Relaxed structures: Ga3Al5P7As

In Ga3Al5P7As, one Ga atom in 9 (site 1 of 3) was replaced by B, Zn or Sn. All runs used one cell of 48 atoms, in which the atoms and the lattice relaxed.

Ga3Al5P7As (R3m), relaxed in r2SCAN+D3(BJ)-ATM:
{"group": "R3m", "cell": {"a": 3.871, "c": 75.881}, "sites": [["Al", "3a", 0, 0, 0.1242], ["Al", "3a", 0, 0, 0.3749], ["Al", "3a", 0, 0, 0.499], ["Al", "3a", 0, 0, 0.6255], ["Al", "3a", 0, 0, 0.8761], ["As", "3a", 0, 0, 0.8439], ["Ga", "3a", 0, 0, 0.0001], ["Ga", "3a", 0, 0, 0.2507], ["Ga", "3a", 0, 0, 0.7495], ["P", "3a", 0, 0, 0.0931], ["P", "3a", 0, 0, 0.2196], ["P", "3a", 0, 0, 0.3437], ["P", "3a", 0, 0, 0.4678], ["P", "3a", 0, 0, 0.5944], ["P", "3a", 0, 0, 0.7184], ["P", "3a", 0, 0, 0.969]]}

B substituting for Ga (site 1 of 3) in Ga3Al5P7As (R3m), 1 in 9, relaxed in r2SCAN:
48
Lattice="0 -6.6819 0 -5.7867 3.3409 0 -1.9289 -1.1137 -25.2292" pbc="T T T"
P -7.499 -2.102 -24.548
P -4.075 -2.102 -24.548
P -5.787 0.863 -24.548
Al -1.886 -5.543 -22.176
Al -3.901 -2.202 -22.176
Al -5.787 1.064 -22.176
P -5.787 -3.374 -21.386
P -1.957 -3.325 -21.386
P -3.829 0.016 -21.386
Ga -5.787 -3.354 -19.021
Ga -1.94 -3.335 -19.021
Ga -3.847 0.006 -19.02
P -3.858 -4.454 -18.216
P -5.787 -1.114 -18.247
P -1.929 -1.114 -18.216
Al -3.858 -4.454 -15.852
Al -5.787 -1.114 -15.873
Al -1.929 -1.114 -15.852
P -1.926 -5.567 -15.064
P -3.861 -2.225 -15.064
P -5.786 1.11 -15.064
Al -1.929 -5.568 -12.694
Al -3.86 -2.224 -12.694
Al -5.785 1.11 -12.694
As -5.787 -3.342 -11.798
As -1.93 -3.34 -11.798
As -3.856 0.001 -11.788
Al -5.787 -3.341 -9.35
Al -1.929 -3.341 -9.35
Al -3.858 0 -9.335
P -3.858 -4.449 -8.557
P -5.792 -1.117 -8.558
P -1.924 -1.117 -8.557
Ga -3.858 -4.445 -6.191
Ga -5.795 -1.118 -6.192
Ga -1.921 -1.118 -6.191
P -1.947 -5.579 -5.396
P -3.858 -2.206 -5.396
P -5.768 1.103 -5.396
Al -1.968 -5.591 -3.026
Al -3.858 -2.183 -3.026
Al -5.748 1.091 -3.026
P -5.787 -3.341 -2.34
P -1.929 -3.341 -2.34
P -3.858 0 -2.047
Ga -1.929 -3.341 0
B -3.858 0 0.001
Ga 0 0 0

B substituting for Ga (site 1 of 3) in Ga3Al5P7As (R3m), 1 in 9, relaxed in PBEsol:
48
Lattice="0 -6.6673 0 -5.774 3.3336 0 -1.9248 -1.1113 -25.1913" pbc="T T T"
Ga -3.849 -4.445 -25.188
B -5.774 -1.111 -25.186
Ga -1.925 -1.111 -25.188
P -7.473 -2.092 -24.518
P -4.076 -2.092 -24.518
P -5.774 0.85 -24.518
Al -1.88 -5.53 -22.15
Al -3.895 -2.196 -22.15
Al -5.774 1.059 -22.15
P -5.774 -3.37 -21.357
P -1.956 -3.316 -21.357
P -3.818 0.018 -21.357
Ga -5.774 -3.348 -18.998
Ga -1.937 -3.327 -18.998
Ga -3.837 0.007 -18.997
P -3.85 -4.445 -18.196
P -5.774 -1.111 -18.232
P -1.925 -1.111 -18.196
Al -5.775 -1.112 -15.86
Al -3.85 -4.444 -15.834
Al -1.924 -1.112 -15.834
P -1.922 -5.554 -15.047
P -3.854 -2.219 -15.047
P -5.773 1.106 -15.047
Al -1.925 -5.556 -12.681
Al -3.852 -2.218 -12.681
Al -5.772 1.107 -12.681
As -5.774 -3.336 -11.777
As -1.926 -3.333 -11.777
As -3.848 0.001 -11.763
Al -5.774 -3.334 -9.331
Al -1.925 -3.333 -9.331
Al -3.849 0 -9.312
P -3.849 -4.438 -8.533
P -5.78 -1.115 -8.535
P -1.919 -1.115 -8.533
Ga -3.849 -4.434 -6.174
Ga -5.783 -1.117 -6.175
Ga -1.915 -1.117 -6.174
P -1.944 -5.567 -5.383
P -3.849 -2.2 -5.383
P -5.755 1.1 -5.383
Al -1.968 -5.581 -3.016
Al -3.849 -2.172 -3.016
Al -5.73 1.086 -3.016
P -5.774 -3.334 -2.334
P -1.925 -3.334 -2.334
P -3.849 0 -2.025

B substituting for Ga (site 1 of 3) in Ga3Al5P7As (R3m), 1 in 9, relaxed in r2SCAN+D3(BJ)-ATM:
48
Lattice="0 -6.6589 0 -5.7668 3.3294 0 -1.9223 -1.1098 -25.1454" pbc="T T T"
P -7.473 -2.095 -24.467
P -4.06 -2.095 -24.467
P -5.767 0.86 -24.467
Al -1.88 -5.525 -22.104
Al -3.887 -2.195 -22.104
Al -5.767 1.061 -22.104
P -5.767 -3.363 -21.315
P -1.951 -3.313 -21.315
P -3.816 0.016 -21.315
Ga -5.767 -3.342 -18.958
Ga -1.933 -3.323 -18.958
Ga -3.833 0.006 -18.958
P -3.844 -4.439 -18.156
P -5.767 -1.11 -18.188
P -1.922 -1.11 -18.156
Al -3.844 -4.439 -15.8
Al -5.767 -1.11 -15.821
Al -1.922 -1.11 -15.8
P -1.92 -5.548 -15.014
P -3.848 -2.217 -15.014
P -5.766 1.106 -15.014
Al -1.922 -5.549 -12.653
Al -3.847 -2.216 -12.653
Al -5.765 1.106 -12.653
As -5.767 -3.331 -11.758
As -1.924 -3.329 -11.758
As -3.843 0.001 -11.747
Al -5.767 -3.33 -9.318
Al -1.923 -3.329 -9.318
Al -3.844 0 -9.303
P -3.845 -4.433 -8.527
P -5.772 -1.113 -8.528
P -1.917 -1.113 -8.527
Ga -3.845 -4.429 -6.17
Ga -5.775 -1.115 -6.171
Ga -1.914 -1.115 -6.17
P -1.941 -5.56 -5.378
P -3.845 -2.198 -5.378
P -5.748 1.099 -5.378
Al -1.962 -5.572 -3.016
Al -3.845 -2.174 -3.016
Al -5.727 1.087 -3.016
P -5.767 -3.329 -2.332
P -1.922 -3.329 -2.332
P -3.844 0 -2.039
Ga -1.922 -3.329 0.002
B -3.844 0 0.002
Ga 0 0 0.002

Zn substituting for Ga (site 1 of 3) in Ga3Al5P7As (R3m), 1 in 9, relaxed in r2SCAN:
48
Lattice="0.0005 -6.7288 -0.0004 -5.827 3.3648 -0.0004 -1.9451 -1.123 -25.3562" pbc="T T T"
Ga -3.886 -4.487 -25.331
Ga -1.944 -1.123 -25.33
P -1.944 -5.608 -24.571
P -3.889 -2.243 -24.57
P -5.83 1.118 -24.57
Al -1.948 -5.611 -22.214
Al -3.879 -2.246 -22.214
Al -5.828 1.128 -22.214
P -5.827 -3.36 -21.424
P -1.939 -3.367 -21.423
P -3.889 -0.002 -21.424
Ga -5.827 -3.363 -19.064
Ga -1.941 -3.365 -19.064
Ga -3.886 -0.001 -19.064
P -3.885 -4.486 -18.279
P -5.828 -1.122 -18.275
P -1.943 -1.122 -18.278
Al -3.885 -4.486 -15.912
Al -5.828 -1.122 -15.909
Al -1.943 -1.122 -15.911
P -1.943 -5.608 -15.129
P -3.885 -2.244 -15.129
P -5.828 1.122 -15.129
Al -1.943 -5.608 -12.757
Al -3.886 -2.244 -12.757
Al -5.829 1.121 -12.757
As -5.828 -3.365 -11.873
As -1.944 -3.365 -11.873
As -3.886 -0.001 -11.875
Al -5.828 -3.365 -9.417
Al -1.944 -3.365 -9.416
Al -3.886 -0.001 -9.418
P -3.886 -4.488 -8.649
P -5.828 -1.122 -8.649
P -1.945 -1.122 -8.649
Ga -3.886 -4.49 -6.274
Ga -5.826 -1.121 -6.273
Ga -1.947 -1.121 -6.273
P -1.941 -5.606 -5.501
P -3.887 -2.248 -5.501
P -5.833 1.123 -5.501
Al -1.957 -5.616 -3.116
Al -3.886 -2.229 -3.117
Al -5.816 1.113 -3.117
P -5.829 -3.365 -2.354
P -1.944 -3.365 -2.354
P -3.887 -0.001 -2.364
Zn -3.883 0.001 0.001

Zn substituting for Ga (site 1 of 3) in Ga3Al5P7As (R3m), 1 in 9, relaxed in PBEsol:
48
Lattice="0.0006 -6.7166 -0.0006 -5.8164 3.3588 -0.0006 -1.9425 -1.1215 -25.2988" pbc="T T T"
Ga -3.88 -4.479 -25.265
Zn -5.818 -1.12 -25.29
Ga -1.941 -1.121 -25.265
P -1.934 -5.594 -24.526
P -3.89 -2.236 -24.525
P -5.82 1.107 -24.525
Al -1.945 -5.601 -22.172
Al -3.872 -2.243 -22.172
Al -5.818 1.126 -22.172
P -5.817 -3.354 -21.381
P -1.936 -3.361 -21.38
P -3.883 -0.003 -21.381
Ga -5.817 -3.357 -19.028
Ga -1.939 -3.36 -19.027
Ga -3.88 -0.001 -19.027
P -3.879 -4.478 -18.247
P -5.818 -1.12 -18.244
P -1.94 -1.12 -18.247
Al -3.879 -4.478 -15.884
Al -5.817 -1.12 -15.881
Al -1.94 -1.12 -15.883
P -1.94 -5.598 -15.102
P -3.879 -2.24 -15.102
P -5.818 1.119 -15.102
Al -1.94 -5.598 -12.735
Al -3.879 -2.24 -12.735
Al -5.818 1.119 -12.735
As -5.818 -3.359 -11.842
As -1.94 -3.359 -11.842
As -3.88 -0.001 -11.844
Al -5.818 -3.359 -9.388
Al -1.94 -3.359 -9.387
Al -3.879 -0.001 -9.39
P -3.879 -4.48 -8.62
P -5.818 -1.12 -8.62
P -1.942 -1.12 -8.619
Ga -3.879 -4.481 -6.25
Ga -5.816 -1.119 -6.25
Ga -1.943 -1.119 -6.249
P -1.937 -5.596 -5.483
P -3.88 -2.244 -5.484
P -5.822 1.12 -5.484
Al -1.953 -5.606 -3.102
Al -3.879 -2.224 -3.103
Al -5.805 1.111 -3.103
P -5.818 -3.359 -2.343
P -1.941 -3.359 -2.343
P -3.88 -0.001 -2.344

Zn substituting for Ga (site 1 of 3) in Ga3Al5P7As (R3m), 1 in 9, relaxed in r2SCAN+D3(BJ)-ATM:
48
Lattice="0.0003 -6.7054 0 -5.8069 3.3529 0 -1.9358 -1.1176 -25.2695" pbc="T T T"
Ga -3.871 -4.47 -25.244
Ga -1.935 -1.117 -25.244
P -1.933 -5.586 -24.487
P -3.874 -2.234 -24.487
P -5.807 1.115 -24.487
Al -1.94 -5.591 -22.138
Al -3.865 -2.238 -22.138
Al -5.806 1.125 -22.138
P -1.931 -3.355 -21.351
P -5.806 -3.348 -21.351
P -3.875 -0.002 -21.351
Ga -5.806 -3.351 -18.999
Ga -1.934 -3.353 -18.999
Ga -3.872 0 -18.999
P -3.87 -4.47 -18.216
P -5.806 -1.117 -18.213
P -1.935 -1.117 -18.216
Al -3.871 -4.47 -15.858
Al -5.806 -1.117 -15.855
Al -1.935 -1.117 -15.858
P -1.935 -5.588 -15.077
P -3.871 -2.235 -15.077
P -5.807 1.118 -15.077
Al -1.935 -5.588 -12.714
Al -3.871 -2.236 -12.714
Al -5.807 1.118 -12.714
As -5.807 -3.352 -11.831
As -1.936 -3.353 -11.831
As -3.872 0 -11.832
Al -5.807 -3.353 -9.383
Al -1.936 -3.353 -9.383
Al -3.872 0 -9.385
P -3.872 -4.471 -8.618
P -5.807 -1.117 -8.618
P -1.937 -1.117 -8.618
Ga -3.872 -4.473 -6.251
Ga -5.805 -1.116 -6.251
Ga -1.939 -1.116 -6.251
P -1.933 -5.586 -5.481
P -3.872 -2.24 -5.481
P -5.811 1.119 -5.481
Al -1.949 -5.595 -3.105
Al -3.872 -2.22 -3.105
Al -5.794 1.11 -3.105
P -3.872 0 -2.354
P -5.807 -3.353 -2.345
P -1.936 -3.353 -2.345
Zn -3.87 0.001 0.002

Sn substituting for Ga (site 1 of 3) in Ga3Al5P7As (R3m), 1 in 9, relaxed in r2SCAN:
48
Lattice="-0.0016 -6.7556 -0.0008 -5.8513 3.3764 -0.0008 -1.9562 -1.1294 -25.4393" pbc="T T T"
Sn -5.856 -1.13 -25.413
P -2.085 -5.707 -24.587
P -5.861 -5.485 -24.583
P -3.779 -2.332 -24.583
Al -1.968 -5.639 -22.204
Al -3.888 -2.263 -22.202
Al -5.853 1.142 -22.202
P -5.853 -3.367 -21.46
P -1.941 -3.385 -21.46
P -3.912 -0.007 -21.461
Ga -5.854 -3.375 -19.08
Ga -1.948 -3.381 -19.079
Ga -3.906 -0.004 -19.079
P -3.903 -4.505 -18.316
P -5.853 -1.128 -18.304
P -1.952 -1.126 -18.316
Al -3.902 -4.505 -15.944
Al -5.852 -1.127 -15.935
Al -1.951 -1.126 -15.943
P -1.952 -5.63 -15.171
P -3.9 -2.254 -15.171
P -5.851 1.127 -15.171
Al -1.956 -5.633 -12.799
Al -3.905 -2.256 -12.799
Al -5.856 1.123 -12.799
As -5.857 -3.381 -11.921
As -1.955 -3.381 -11.921
As -3.906 -0.004 -11.924
Al -5.855 -3.38 -9.47
Al -1.953 -3.379 -9.47
Al -3.903 -0.002 -9.474
P -3.904 -4.507 -8.702
P -5.852 -1.127 -8.702
P -1.954 -1.126 -8.701
Ga -3.91 -4.512 -6.336
Ga -5.857 -1.13 -6.336
Ga -1.961 -1.129 -6.336
P -1.954 -5.631 -5.555
P -3.909 -2.263 -5.554
P -5.864 1.124 -5.554
Al -1.929 -5.617 -3.197
Al -3.906 -2.285 -3.196
Al -5.882 1.137 -3.196
P -3.904 -0.003 -2.519
P -5.856 -3.381 -2.387
P -1.955 -3.38 -2.386
Ga -1.954 -3.379 -0.023
Ga -0.002 -0.002 -0.022

Sn substituting for Ga (site 1 of 3) in Ga3Al5P7As (R3m), 1 in 9, relaxed in PBEsol:
48
Lattice="-0.0022 -6.7425 -0.0014 -5.8402 3.3693 -0.0014 -1.9564 -1.1295 -25.3861" pbc="T T T"
Sn -5.85 -1.13 -25.365
P -2.083 -5.697 -24.537
P -5.855 -5.481 -24.534
P -3.781 -2.329 -24.532
Al -1.966 -5.629 -22.157
Al -3.886 -2.259 -22.154
Al -5.846 1.134 -22.154
P -5.846 -3.364 -21.416
P -1.942 -3.379 -21.415
P -3.907 -0.008 -21.416
Ga -5.847 -3.371 -19.04
Ga -1.949 -3.377 -19.039
Ga -3.903 -0.006 -19.039
P -3.9 -4.499 -18.285
P -5.846 -1.128 -18.273
P -1.952 -1.126 -18.283
Al -3.898 -4.498 -15.915
Al -5.843 -1.127 -15.906
Al -1.95 -1.125 -15.914
P -1.951 -5.621 -15.146
P -3.895 -2.251 -15.146
P -5.843 1.123 -15.146
Al -1.956 -5.624 -12.778
Al -3.901 -2.254 -12.778
Al -5.849 1.119 -12.778
As -5.849 -3.377 -11.894
As -1.955 -3.376 -11.893
As -3.902 -0.006 -11.897
Al -5.844 -3.374 -9.446
Al -1.949 -3.373 -9.444
Al -3.896 -0.002 -9.449
P -3.896 -4.499 -8.678
P -5.841 -1.125 -8.677
P -1.95 -1.124 -8.676
Ga -3.904 -4.504 -6.319
Ga -5.847 -1.129 -6.318
Ga -1.959 -1.128 -6.317
P -1.952 -5.621 -5.544
P -3.903 -2.259 -5.543
P -5.854 1.12 -5.543
Al -1.923 -5.605 -3.19
Al -3.899 -2.282 -3.19
Al -5.872 1.135 -3.19
P -3.896 -0.002 -2.515
P -5.845 -3.375 -2.381
P -1.951 -3.373 -2.379
Ga -1.952 -3.373 -0.026
Ga -0.002 -0.002 -0.025

Sn substituting for Ga (site 1 of 3) in Ga3Al5P7As (R3m), 1 in 9, relaxed in r2SCAN+D3(BJ)-ATM:
48
Lattice="-0.0013 -6.7338 0 -5.8323 3.3658 0 -1.9445 -1.1226 -25.3412" pbc="T T T"
Sn -5.834 -1.124 -25.308
P -2.077 -5.688 -24.491
P -5.836 -5.461 -24.49
P -3.758 -2.323 -24.49
Al -1.959 -5.62 -22.119
Al -3.871 -2.254 -22.118
Al -5.831 1.141 -22.118
P -5.831 -3.354 -21.379
P -1.931 -3.372 -21.379
P -3.897 -0.006 -21.38
Ga -5.832 -3.362 -19.006
Ga -1.939 -3.369 -19.006
Ga -3.892 -0.003 -19.007
P -3.888 -4.489 -18.247
P -5.831 -1.122 -18.234
P -1.943 -1.121 -18.247
Al -3.887 -4.489 -15.882
Al -5.831 -1.122 -15.873
Al -1.942 -1.121 -15.882
P -1.944 -5.611 -15.113
P -3.885 -2.245 -15.113
P -5.83 1.125 -15.113
Al -1.947 -5.613 -12.749
Al -3.89 -2.247 -12.749
Al -5.835 1.121 -12.749
As -5.835 -3.368 -11.873
As -1.946 -3.368 -11.873
As -3.891 -0.002 -11.876
Al -5.833 -3.367 -9.431
Al -1.944 -3.367 -9.431
Al -3.888 0 -9.435
P -3.888 -4.491 -8.666
P -5.83 -1.121 -8.666
P -1.944 -1.121 -8.666
Ga -3.894 -4.496 -6.309
Ga -5.835 -1.124 -6.308
Ga -1.952 -1.124 -6.309
P -1.945 -5.611 -5.532
P -3.893 -2.253 -5.531
P -5.842 1.122 -5.531
Al -1.92 -5.598 -3.181
Al -3.89 -2.275 -3.181
Al -5.859 1.135 -3.181
P -3.888 -0.001 -2.504
P -5.834 -3.368 -2.376
P -1.945 -3.367 -2.376
Ga -1.947 -3.368 -0.024
Ga -0.002 -0.001 -0.024
